Relaxed structures: NbNi3

Films of NbNi3 with (100) faces were cut to different thicknesses. Each has the bulk's composition, and bare surfaces. The in-plane lattice was held at the bulk's, and all atoms relaxed.

The (100) surface of NbNi3 (I4/mmm), 3.6 Å film, relaxed in PBEsol (Quantum ESPRESSO):
8
Lattice="3.5891 0 0 0 7.3851 0 0 0 14.7954" pbc="T T F"
Ni 1.795 0 6.611
Ni 0 1.833 6.596
Nb 1.795 3.693 6.553
Ni 0 5.552 6.596
Nb 0 0 8.243
Ni 1.795 1.859 8.199
Ni 0 3.693 8.185
Ni 1.795 5.526 8.199

The (100) surface of NbNi3 (I4/mmm), 5.4 Å film, relaxed in PBEsol (Quantum ESPRESSO):
12
Lattice="3.5891 0 0 0 7.3851 0 0 0 16.5907" pbc="T T F"
Nb 1.795 3.693 6.487
Ni 1.795 0 6.55
Ni 0 1.909 6.617
Ni 0 5.476 6.617
Nb 0 0 8.295
Ni 1.795 1.953 8.295
Ni 0 3.693 8.295
Ni 1.795 5.432 8.295
Ni 1.795 0 10.04
Ni 0 1.909 9.973
Ni 0 5.476 9.973
Nb 1.795 3.693 10.104

The (100) surface of NbNi3 (I4/mmm), 7.2 Å film, relaxed in PBEsol (Quantum ESPRESSO):
16
Lattice="3.5891 0 0 0 7.3851 0 0 0 18.3861" pbc="T T F"
Ni 1.795 0 6.51
Nb 1.795 3.693 6.532
Ni 0 1.917 6.613
Ni 0 5.468 6.613
Nb 0 0 8.211
Ni 1.795 1.896 8.312
Ni 0 3.693 8.292
Ni 1.795 5.489 8.312
Ni 1.795 0 10.094
Ni 0 1.796 10.074
Ni 0 5.589 10.074
Nb 1.795 3.693 10.175
Ni 1.795 1.776 11.773
Ni 1.795 5.609 11.773
Nb 0 0 11.854
Ni 0 3.693 11.876
